Hexagonal Gd3SnGe4 from first principles

The starting structure is that of Dy3Ge5 (P-62c), with Dy replaced by Gd, and the Ge on one of its sites replaced by Sn.

VASP relaxed the atoms and the lattice in PBE+U, with PBE PAW potentials (Ge_d, Sn_d, Gd), a 520 eV cutoff, Gaussian smearing of 0.1 eV, U = 6 eV on Gd f and 4×4×3 k-points along the computed cell's own vectors. The spins are collinear and spin–orbit coupling is left out, so no moment has an orbital part. An atom's moment is the part within a sphere round it, so the atoms' moments needn't add up to the cell's. In a test, a search of spin orders like the one below ended with antiparallel spins for three in four known antiferromagnets, and with parallel ones for seven in eight ferromagnets.

Computing times, on virtual CPUs of a shared server
Method | k-points | Work | Runs | Total CPU time
PBE+U (VASP) | 4×4×3 | 1 cell of 16 atoms, relaxed | 7 | 19 h
A total includes any relaxation, mostly from another method's geometry, and further runs for band edges, spin states, other properties or references, whose cells and meshes can differ.

The PBE+U formation energy is against the pure elements, each relaxed by the same method, and has no fitted corrections. In a test on known compounds, such values lay typically 0.05 eV per atom from measured enthalpies, and over 0.18 in one case of ten. It doesn't show whether the crystal is stable against other compounds.

The crystal is hexagonal (P-62c). Its 16-atom cell in fractional coordinates:
a, b, c = 7.105, 7.105, 8.626 Å; α, β, γ = 90°, 90°, 120°
Ge 0 0 0.25
Ge 0 0 0.75
Ge 0.5911 0.9121 0.25
Ge 0.0879 0.679 0.25
Ge 0.321 0.4089 0.25
Ge 0.9121 0.5911 0.75
Ge 0.679 0.0879 0.75
Ge 0.4089 0.321 0.75
Sn 0.6667 0.3333 0.25
Sn 0.3333 0.6667 0.75
Gd 0.6714 0.6714 0.5
Gd 0.3286 0 0.5
Gd 0 0.3286 0.5
Gd 0.6714 0.6714 0
Gd 0.3286 0 0
Gd 0 0.3286 0

Spin moments in μB, in the same order of atoms:
PBE+U: 0.00 0.00 0.00 0.00 0.00 0.00 0.00 0.00 0.00 0.00 6.93 6.93 6.93 −6.93 −6.93 −6.93

Property | Method and value
Net spin moment of the 16-atom cell | PBE+U gives 0.00 μB
Formation energy | PBE+U gives −0.645 eV/atom
Volume | PBE+U gives 23.57 Å³ per atom

In PBE+U the state given has antiparallel spins that cancel, and no gap or one of under 0.1 eV. Its spins started with sizes of 7 μB on Gd. The crystal was first relaxed from a start with parallel spins, and two other patterns of signs were then tried at that geometry. The lower lay 15 meV per atom of Gd below the first state, so it was relaxed in its turn and is the one given. The first had parallel spins, with a net moment of 42.30 μB for this cell. An order that wasn't tried may lie lower. The relaxation kept the symmetry of the atoms and their starting spins. Any distortions of under 0.02 Å were then averaged out.